Computed properties of Cs2ZnCdCl3Br3 (P3m1)

This crystal was derived from Cs2Cd2Cl3Br3 (P-6m2; itself made from CsCdBr3 by substitution) by replacing 50% of the Cd by Zn in an ordered pattern.

Structure relaxed by PBE in the program Quantum ESPRESSO. Also run on that structure: the hybrid PBE0 (VASP) and LAK (VASP). Relaxed separately: the machine-learned potential PET-OMAD-S.

Computing times, on virtual CPUs of a shared server
Method | k-points | One run
PBE (Quantum ESPRESSO) | 4×4×4 | 4.7 min on 4 CPUs
LAK (VASP) | 4×4×4 | not given
PBE0 (VASP) | 2×2×2 | not given
PET-OMAD-S | n/a | under 1 s on 1 CPU
One run is the wall time to compute the 10-atom cell from scratch, at fixed geometry with those k-points, plus any analysis of its bands, orbitals and charges, which differs between methods.

The formation energy's elemental references include the Br2 molecule.

The crystal is trigonal (P3m1). Its primitive cell in extended XYZ format, in Å:
10
Lattice="3.8382 0 6.648 -7.6765 0 0 0 -6.6228 0" pbc="T T T"
Cl -5.934 -6.465 1.006
Cl -1.742 -6.465 1.006
Cl -3.838 -6.465 4.636
Br 0 -3.365 2.152
Br -1.975 -3.365 5.572
Br 1.975 -3.365 5.572
Zn 0 -4.982 0
Cd 0 -1.608 0
Cs -3.838 -3.646 2.216
Cs 0 -0.011 4.432

At 0 K, PET-OMAD-S finds no imaginary vibration in a supercell of 80 atoms. Its PBE energy of mixing from Cs2Cd2Cl3Br3 and Cs2Zn2Cl3Br3 in the P-6m2 structure is +3 meV/atom.

Property | Method and value
Band gap (eV) | PBE gives 3.28, PBE0 gives 5.26, LAK gives 4.06
Formation energy (eV/atom) | PBE gives −1.438, PET-OMAD-S gives −1.456
Volume per atom (Å³) | PBE gives 33.80, PET-OMAD-S gives 30.73
Bulk modulus (GPa) | PET-OMAD-S gives 14
Harmonic-mean electron mass (m_e) | PBE gives 0.387

In PBE the gap is direct; the valence edge is mainly Br p.